Trigonal Co3Ti2Si from first principles

Co3Ti2Si was modelled from CoSi (Pm-3m) by replacing 66.7% of the Si by Ge in an ordered pattern, then replacing Ge by Ti.

Method
PBEsol: plane-wave DFT (VASP), gave the structure
PET-OMat-S: machine-learned potential, relaxed for itself

Computing times, on virtual CPUs of a shared Intel Xeon server
Method | k-points | One run
PBEsol (VASP) | 10×10×7 | not given
MS1 (VASP) | 10×10×7 | not given
r2SCAN (GPAW) | 10×10×7 | 4.4 min on 8 CPUs
RPA@PBEsol (VASP) | n/a | not given
PET-OMat-S | n/a | under 1 s on 1 CPU
PBEsol+DMFT (w2dynamics) | 14×14×10 | not given
One run is the wall time to compute the 6-atom cell from scratch, at fixed geometry with those k-points, plus any analysis of its bands, orbitals and charges, which differs between methods. The RPA's time for a cell covers about twenty starts of its program, on the primitive cell and several k-meshes, which count as one run. DMFT's k-points and times are for primitive cells, which can have fewer atoms, and one run covers its bands and all the iterations of its loop.

The anisotropy is the energy with the spins across an axis, as a mean over such directions, less that with them along it. Here that axis is the crystal's main axis of symmetry. It is the spin-orbit part alone, with no dipolar or shape energy, for a perfectly ordered crystal at 0 K, from the magnetic force theorem on a finer k-mesh than the one listed (in the first method, 18×18×13). In tests on 17 metals, PBEsol gave the measured sign for 16, but came within a factor of two for only 10. Bulk Co3Ti2Si was computed with parallel spins. At its relaxed geometry under PBEsol, the lower of two antiparallel starts ends about 20 meV per magnetic atom higher, and no other order was tried.

Structure
data_Co3Ti2Si
_symmetry_space_group_name_H-M 'P-3m1'
_symmetry_Int_Tables_number 164
_cell_length_a 4.056
_cell_length_b 4.056
_cell_length_c 5.004
_cell_angle_alpha 90
_cell_angle_beta 90
_cell_angle_gamma 120
loop_
_atom_site_label
_atom_site_fract_x
_atom_site_fract_y
_atom_site_fract_z
Ti1 0.6667 0.3333 0.184
Si1 0 0 0.5
Co1 0.3333 0.6667 0.3272
Co2 0 0 0

Properties
Formation energy (eV/atom): PBEsol gives −0.603, PET-OMat-S gives −0.550
Spin moment per atom (μB): PBEsol gives 0.43
Volume per atom (Å³): PBEsol gives 11.88, PET-OMat-S gives 12.35
Magnetocrystalline anisotropy (positive for an easy axis), in meV/atom: PBEsol gives 0.023

It has no band gap in PBEsol, and the states at the Fermi level are mainly Co d and Ti d. LDA in the program GPAW disagrees on the spin moment per atom, giving 0.16 μB. Dynamical mean-field theory (PBEsol+DMFT in w2dynamics; U = 7.3 eV and J = 0.88 eV on Co d; U = 3.7 eV and J = 0.57 eV on Ti d) describes the paramagnet at 600 K. Such results depend on U and J. The paramagnet is a Fermi liquid. It has a mass enhancement of 1.7 and no large unscreened d moment.

Stability
At 0 K, PET-OMat-S finds no imaginary vibration in a supercell of 48 atoms. The RPA's numerical error is about 5 meV per atom in a crystal with a clear gap and 15 in one without (40 in a magnetic metal), or at times three times that, so it doesn't resolve smaller differences. Its formation energies count from magnetic elements whose own energies can be 0.1 to 0.2 eV per atom off. In RPA@PBEsol (VASP), at the PBEsol geometry and so with some strain energy, this crystal's formation energy from the elements is −0.458 eV/atom.